Computed properties of PbCd2ZnSe4 (Cm)

The starting structure is that of CdSe (P6_3mc), with 1/4 of the Cd replaced by Pb and 1/4 of the Cd replaced by Zn in one ordered arrangement.

We optimised the atoms and lattice with plane-wave HSE06 in our DFT code, keeping the symmetry. We then ran r2SCAN+SOC (our DFT code) on the result. For comparison we relaxed it with r2SCAN (our DFT code) and the machine-learned potential PET-MAD-S 1.6.

Computing times, on virtual CPUs of a shared AMD EPYC server
Method | k-points | One run
HSE06 (our DFT code) | 6×4×6 | 83 s on 6 CPUs
r2SCAN (our DFT code) | 6×4×6 | 1.8 min on 1 CPU
r2SCAN+SOC (our DFT code) | 6×4×6 | 2.4 min on 2 CPUs
HSEsol (our DFT code) | 4×2×4 | 66 s on 2 CPUs
PET-MAD-S 1.6 | n/a | under 1 s on 1 CPU
One run is the wall time to compute the 8-atom cell from scratch, at fixed geometry with those k-points, plus any analysis of its bands, orbitals and charges, which differs between methods. Semilocal runs correct the energies, forces and stresses of HSEsol (our DFT code) for a coarse k-mesh, and a single run's time leaves them out.

The crystal is monoclinic (Cm). Its primitive cell in extended XYZ format, in Å:
8
Lattice="0 4.2957 0 -3.7534 0 7.233 3.9848 -2.1479 6.8094" pbc="T T T"
Zn -0.488 2.148 1.251
Se 2.367 2.148 8.606
Se -2.014 2.148 9.625
Se -0.072 0 12.845
Se -0.351 0 6.005
Cd -0.071 2.148 7.58
Cd 1.502 0 4.037
Pb 1.128 2.148 11.445

Zn has 4 Se at 2.45 to 2.50 Å; Cd has 4 Se at 2.65 to 2.82 Å; Pb has 4 Se at 2.83 to 3.10 Å.

Property | HSE06 | r2SCAN | r2SCAN+SOC | PET-MAD-S 1.6
Band gap (eV) | 0.93 | 0.58 | 0.50 | n/a
Formation energy (eV/atom) | −0.657 | −0.664 | n/a | −0.676
Volume per atom (Å³) | 29.20 | 28.88 | n/a | 28.81
Harmonic-mean electron mass (m_e) | n/a | 0.206 | 0.204 | n/a
Harmonic-mean hole mass (m_e) | n/a | 0.48 | 0.39 | n/a
Highest TO phonon at Γ (cm⁻¹) | n/a | n/a | n/a | 216

In HSE06 the gap is indirect. Local-orbital LDA in the program CP2K disagrees on the band gap, giving 0.02 eV. PBEsol in our DFT code disagrees on the band gap, giving 0.15 eV.

At 0 K, PBEsol in our DFT code finds almost no stiffness against one strain.